Computed properties of Sn2Mg3As2O2 (I4/mmm)

This crystal was derived from Pb2Zn3As2O2 (I4/mmm; itself made from Ba2Zn3As2O2 by substitution) by replacing Zn by Mg, then replacing Pb by Sn.

The geometry is from PBEsol (VASP, 520 eV cutoff) under symmetry constraints. Values from the machine-learned potential MACE-MPA-0 follow a separate relaxation.

Computing times, on virtual CPUs of a shared server
Method | k-points | One run
PBEsol (VASP) | 7×7×7 | 2.6 min on 1 CPU
r2SCAN (VASP) | 7×7×7 | 2.8 min on 2 CPUs
HSE06 (VASP) | 4×4×4 | 9 min on 6 CPUs
MACE-MPA-0 | n/a | under 1 s on 1 CPU
One run is the wall time to compute the 9-atom cell from scratch, at fixed geometry with those k-points, plus any analysis of its bands, orbitals and charges, which differs between methods.

A machine-learned potential finds that this structure, once disturbed, distorts and gains at least 73 meV per atom. The density of states is a broadened average over interpolated bands, and can be 20% or more from the value at the Fermi level itself.

The crystal is tetragonal (I4/mmm). Its primitive cell in POSCAR format:
Sn2Mg3As2O2
1.0
0 -4.1665 0
-4.1665 0 0
2.0832 -2.0832 -9.1136
O Mg As Sn
2 3 2 2
Direct
0.5 0 0
0 0.5 0
0 0 0
0.25 0.25 0.5
0.75 0.75 0.5
0.1609 0.8391 0.6781
0.8391 0.1609 0.3219
0.5841 0.4159 0.8318
0.4159 0.5841 0.1682

At 0 K, PBEsol finds it unstable, with imaginary vibration at the zone centre (down to 151i cm⁻¹).

Method | Formation energy (eV/atom) | Volume per atom (Å³) | Density of states at E_F (states/eV per atom) | Highest phonon at Γ (cm⁻¹)
PBEsol | −0.936 | 17.58 | 0.05 | 469
MACE-MPA-0 | −0.947 | 18.20 | n/a | 445

It has no band gap in PBEsol, and the states at the Fermi level are mainly As p and Sn s.